Computed properties of Na2ZnTiTe4 (I-4)

This crystal was built from Na2ZnSnTe4 (I-4) by replacing Sn by Ti.

Structure relaxed by HSE06 in the program VASP. Also run on that structure: MS2 (GPAW). Relaxed separately: r2SCAN (VASP) and the machine-learned potential PET-OMat-S.

Computing times, on virtual CPUs of a shared Intel Xeon server
Method | k-points | One run
HSE06 (VASP) | 2×2×2 | not given
r2SCAN (VASP) | 5×5×5 | not given
MS2 (GPAW) | 5×5×5 | 15 min on 2 CPUs
HLE17 (VASP) | 5×5×5 | not given
B3LYP (VASP) | 3×3×3 | not given
PET-OMat-S | n/a | under 1 s on 1 CPU
One run is the wall time to compute the 8-atom cell from scratch, at fixed geometry with those k-points, plus any analysis of its bands, orbitals and charges, which differs between methods. Semilocal runs correct the energies, forces and stresses of HSE06 (VASP) for a coarse k-mesh, and a single run's time leaves them out.

Spin-orbit coupling is left out of the properties listed below, though the crystal holds Te. The HSE06 k-mesh is coarse, which can put its gap about 0.05 eV off.

Tetragonal, I-4 (No. 82), with a = 6.996 Å, c = 11.484 Å
Na 2a (0, 0, 0), 2d (1/2, 0, 1/4)
Zn 2b (0, 0, 1/2)
Ti 2c (0, 1/2, 1/4)
Te 8g (0.192, 0.254, 0.3726)

Na has 4 Te at 3.12 to 3.13 Å; Ti has 4 Te at 2.60 Å; Zn has 4 Te at 2.66 Å.

At 0 K, PET-OMat-S finds no imaginary vibration in a supercell of 64 atoms.

Property | HSE06 | r2SCAN | PET-OMat-S | MS2
Band gap (eV) | 1.69 | 1.13 | n/a | 1.12
Formation energy (eV/atom) | −0.771 | −0.799 | −0.659 | n/a
Volume per atom (Å³) | 35.13 | 34.99 | 36.13 | n/a
Bulk modulus (GPa) | n/a | n/a | 22 | n/a
Harmonic-mean electron mass (m_e) | 0.638 | 0.685 | n/a | n/a
Harmonic-mean hole mass (m_e) | 0.86 | 0.88 | n/a | n/a

In HSE06 the gap is indirect; the valence edge is mainly Te p; the conduction edge is mainly Ti d.